Relaxed structures: Si3GeSn2

One point defect at a time was put into Si3GeSn2: Ge-on-Si antisite (next to 3 Si and 1 Sn); Ge vacancy; Sn vacancy (site 2 of 2). The perfect cell has 24 atoms. Its lattice was held, and the atoms relaxed.

Si3GeSn2 (P3m1), relaxed in PBEsol (VASP):
{"group": "P3m1", "cell": {"a": 4.069, "c": 10.304}, "sites": [["Ge", "1b", "1/3", "2/3", 0.1566], ["Si", "1a", 0, 0, 0.2253], ["Si", "1b", "1/3", "2/3", 0.9224], ["Si", "1c", "2/3", "1/3", 0.8607], ["Sn", "1a", 0, 0, 0.4756], ["Sn", "1c", "2/3", "1/3", 0.6095]]}

A neutral Ge-on-Si antisite (next to 3 Si and 1 Sn) in Si3GeSn2 (P3m1), 24-atom cell, relaxed in r2SCAN (VASP):
{"group": "P3m1", "cell": {"a": 8.173, "c": 10.314}, "sites": [["Ge", "1a", 0, 0, 0.1411], ["Ge", "1b", "1/3", "2/3", 0.844], ["Ge", "3d", 0.3345, 0.1672, 0.8424], ["Si", "1b", "1/3", "2/3", 0.0777], ["Si", "1c", "2/3", "1/3", 0.7709], ["Si", "3d", 0.167, 0.334, 0.7734], ["Si", "3d", 0.3391, 0.1696, 0.0761], ["Si", "3d", 0.5004, 0.0008, 0.1416], ["Sn", "1a", 0, 0, 0.3963], ["Sn", "1c", "2/3", "1/3", 0.5214], ["Sn", "3d", 0.0002, 0.5001, 0.3925], ["Sn", "3d", 0.1673, 0.3346, 0.5235]]}

A neutral Ge-on-Si antisite (next to 3 Si and 1 Sn) in Si3GeSn2 (P3m1), 24-atom cell, relaxed in PBEsol (VASP):
{"group": "P3m1", "cell": {"a": 8.139, "c": 10.304}, "sites": [["Ge", "1b", "1/3", "2/3", 0.139], ["Ge", "1c", "2/3", "1/3", 0.8446], ["Ge", "3d", 0.166, 0.332, 0.8426], ["Si", "1a", 0, 0, 0.7724], ["Si", "1c", "2/3", "1/3", 0.0781], ["Si", "3d", 0.1638, 0.3275, 0.0763], ["Si", "3d", 0.3329, 0.1665, 0.1396], ["Si", "3d", 0.5004, 0.0008, 0.7753], ["Sn", "1a", 0, 0, 0.5229], ["Sn", "1b", "1/3", "2/3", 0.3943], ["Sn", "3d", 0.3338, 0.1669, 0.3903], ["Sn", "3d", 0.5007, 0.0015, 0.5255]]}

A neutral Ge vacancy in Si3GeSn2 (P3m1), 24-atom cell, relaxed in r2SCAN (VASP):
{"group": "P3m1", "cell": {"a": 8.173, "c": 10.314}, "sites": [["Ge", "3d", 0.5018, 0.0035, 0.8471], ["Si", "1a", 0, 0, 0.9577], ["Si", "1b", "1/3", "2/3", 0.7736], ["Si", "1c", "2/3", "1/3", 0.1521], ["Si", "3d", 0.0046, 0.5023, 0.0835], ["Si", "3d", 0.1585, 0.3169, 0.1229], ["Si", "3d", 0.3093, 0.1547, 0.8029], ["Sn", "1b", "1/3", "2/3", 0.5123], ["Sn", "1c", "2/3", "1/3", 0.4152], ["Sn", "3d", 0.1589, 0.3178, 0.3805], ["Sn", "3d", 0.3169, 0.1585, 0.5451]]}

A neutral Ge vacancy in Si3GeSn2 (P3m1), 24-atom cell, relaxed in PBEsol (VASP):
{"group": "P3m1", "cell": {"a": 8.139, "c": 10.304}, "sites": [["Ge", "3d", 0.5021, 0.0042, 0.8455], ["Si", "1a", 0, 0, 0.9642], ["Si", "1b", "1/3", "2/3", 0.7737], ["Si", "1c", "2/3", "1/3", 0.151], ["Si", "3d", 0.0044, 0.5022, 0.0831], ["Si", "3d", 0.1564, 0.3128, 0.12], ["Si", "3d", 0.3039, 0.152, 0.8059], ["Sn", "1b", "1/3", "2/3", 0.5117], ["Sn", "1c", "2/3", "1/3", 0.4151], ["Sn", "3d", 0.1579, 0.3159, 0.378], ["Sn", "3d", 0.3151, 0.1576, 0.548]]}

A neutral Sn vacancy (site 2 of 2) in Si3GeSn2 (P3m1), 24-atom cell, relaxed in r2SCAN (VASP):
{"group": "P3m1", "cell": {"a": 8.173, "c": 10.314}, "sites": [["Ge", "1c", "2/3", "1/3", 0.8327], ["Ge", "3d", 0.1683, 0.3366, 0.8462], ["Si", "1a", 0, 0, 0.7744], ["Si", "1b", "1/3", "2/3", 0.1667], ["Si", "1c", "2/3", "1/3", 0.0711], ["Si", "3d", 0.004, 0.502, 0.7659], ["Si", "3d", 0.1711, 0.3423, 0.0829], ["Si", "3d", 0.3332, 0.1666, 0.1428], ["Sn", "1a", 0, 0, 0.5214], ["Sn", "3d", 0.0786, 0.5393, 0.5123], ["Sn", "3d", 0.3536, 0.1768, 0.397]]}

A neutral Sn vacancy (site 2 of 2) in Si3GeSn2 (P3m1), 24-atom cell, relaxed in PBEsol (VASP):
{"group": "P3m1", "cell": {"a": 8.139, "c": 10.304}, "sites": [["Ge", "1c", "2/3", "1/3", 0.8322], ["Ge", "3d", 0.1685, 0.337, 0.8467], ["Si", "1a", 0, 0, 0.7745], ["Si", "1b", "1/3", "2/3", 0.1741], ["Si", "1c", "2/3", "1/3", 0.0697], ["Si", "3d", 0.0039, 0.5019, 0.7658], ["Si", "3d", 0.1721, 0.3442, 0.0838], ["Si", "3d", 0.3334, 0.1667, 0.1412], ["Sn", "1a", 0, 0, 0.5203], ["Sn", "3d", 0.0822, 0.5411, 0.5131], ["Sn", "3d", 0.3623, 0.1811, 0.395]]}
